Tetragonal Hf2Ta2C3 from first principles

This crystal was built from Hf2Mo2C3 (I4/mmm; itself made from Nb4N3 by substitution) by replacing Mo by Ta.

r2SCAN: meta-GGA DFT, gave the structure
PBEsol: plane-wave DFT, relaxed for itself

Computing times, on virtual CPUs of a shared Intel Xeon server
Method | k-points | One run
r2SCAN | 11×11×11 | 2 min on 1 CPU
PBEsol | 11×11×11 | 96 s on 1 CPU
r2SCAN+SOC | 11×11×11 | 2.7 min on 2 CPUs
HSE06 | 9×9×9 | 93 s on 8 CPUs
One run is the wall time to compute the 7-atom cell from scratch, at fixed geometry with those k-points, plus any analysis of its bands, orbitals and charges, which differs between methods.

The formation energy's elemental references include diamond-cubic C. The resistivity is only the part that phonons cause in a perfect, ordered crystal, by the Boltzmann equation with harmonic phonons and no thermal expansion. In tests, half of 74 compounds measured 1.1 to 2 times r2SCAN's value, or 1.2 to 2.1 times PBEsol's, in part from their defects. A quarter measured more, carbides often several times as much, and a few about a third less than was computed. Spin-orbit coupling is left out, and can matter with Hf or Ta: in tests with Ta, W, Re, Ir and Pt, leaving it out put the resistivity 4 to 36% low. With a mean free path under about 3 nm a real metal's resistivity begins to saturate. That is left out, and may be why PBEsol puts titanium's and vanadium's about 25% high. Vanadium's is 60% high in r2SCAN, which makes its coupling too strong. The mean over directions is the inverse of the mean conductivity, and is near a polycrystal's value.

data_Hf2Ta2C3
_symmetry_space_group_name_H-M 'I4/mmm'
_symmetry_Int_Tables_number 139
_cell_length_a 4.561
_cell_length_b 4.561
_cell_length_c 8.89
_cell_angle_alpha 90
_cell_angle_beta 90
_cell_angle_gamma 90
loop_
_atom_site_label
_atom_site_fract_x
_atom_site_fract_y
_atom_site_fract_z
C1 0 0.5 0.25
C2 0 0 0
Ta1 0 0.5 0
Hf1 0 0 0.2454

At 0 K, r2SCAN finds no imaginary vibration in a supercell of 448 atoms.

Property | Method and value
Formation energy (eV/atom) | r2SCAN gives −0.781, PBEsol gives −0.704
Volume per atom (Å³) | r2SCAN gives 13.21, PBEsol gives 12.97
Resistivity from phonons at 300 K (mean over directions), in μΩ cm | r2SCAN gives 55.4, PBEsol gives 43.1
Bulk modulus (GPa) | PBEsol gives 252

It has no band gap in r2SCAN, and the states at the Fermi level are mainly Ta d. It has none in HSE06 either.